Relaxed structures: TiTa2NbC4

The amount of B in TiTa2NbC4 was varied, by putting it in place of one C atom (next to 1 Nb, 3 Ta and 2 Ti) in cells of 32, 16 and 8 atoms. In each cell the atoms and the lattice relaxed.

B substituting for C (next to 1 Nb, 3 Ta and 2 Ti) in TiTa2NbC4 (P2/m), 6.25% B, relaxed in PBEsol (VASP):
32
Lattice="0 -6.2477 0 3.605 -3.1238 5.1001 -7.2217 0 5.1179" pbc="T T T"
C -1.813 -6.245 1.301
C 0.908 -4.686 1.296
C -1.813 -3.126 1.301
C 0.904 -1.562 1.29
Ti -3.611 -6.242 2.561
Ta -0.902 -4.686 2.556
Ti -3.611 -3.129 2.561
Ta -0.902 -1.562 2.554
C -0.002 -6.25 3.816
C -2.712 -4.686 3.818
B 2.682 -4.686 3.799
C -0.002 -3.121 3.816
C -2.713 -1.562 3.816
Nb 0.904 -7.81 5.101
Ta -1.808 -6.251 5.111
Ta -7.216 -6.234 5.124
Nb -4.514 -4.686 5.114
Nb 0.885 -4.686 5.119
Ta -7.216 -3.137 5.124
Ta -1.808 -3.12 5.111
Nb -4.515 -1.562 5.116
C -0.902 -7.81 6.403
C -3.616 -6.25 6.4
C -0.901 -4.686 6.404
C -3.616 -3.122 6.4
Ta -2.717 -7.81 7.667
Ti -5.428 -6.277 7.653
Ta -2.694 -4.686 7.655
Ti -5.428 -3.094 7.653
C -4.524 -7.81 8.922
C -1.799 -6.25 8.923
C -1.799 -3.121 8.923

B substituting for C (next to 1 Nb, 3 Ta and 2 Ti) in TiTa2NbC4 (P2/m), 12.5% B, relaxed in PBEsol (VASP):
16
Lattice="-5.4189 3.1322 0.0029 5.4189 3.1322 -0.0029 1.8046 3.1322 -5.1136" pbc="T T T"
Nb -0.914 4.698 -5.1
Nb 4.516 4.698 -5.113
Ta -3.608 6.258 -5.103
Ta 1.81 6.271 -5.106
C -0.005 3.133 -3.818
C -2.706 4.698 -3.815
C 2.714 4.698 -3.819
C -0.005 6.263 -3.818
Ti -1.816 3.153 -2.568
Ta -4.503 4.698 -2.559
Ta 0.905 4.698 -2.556
Ti -1.816 6.244 -2.568
C 1.813 3.132 -1.292
C -0.906 4.698 -1.293
B 4.494 4.698 -1.307
C 1.813 6.265 -1.292

B substituting for C (next to 1 Nb, 3 Ta and 2 Ti) in TiTa2NbC4 (P2/m), 25% B, relaxed in PBEsol (VASP):
8
Lattice="0 -3.1406 0 -5.4393 0 0.0001 1.8087 0 -5.1327" pbc="T T T"
Nb -0.916 -1.57 -5.12
Ta -3.617 0 -5.114
C -2.718 -1.57 -3.831
C -0.004 0 -3.833
Ta -4.519 -1.57 -2.569
Ti -1.835 0 -2.594
B -0.925 -1.57 -1.306
C -3.618 0 -1.294
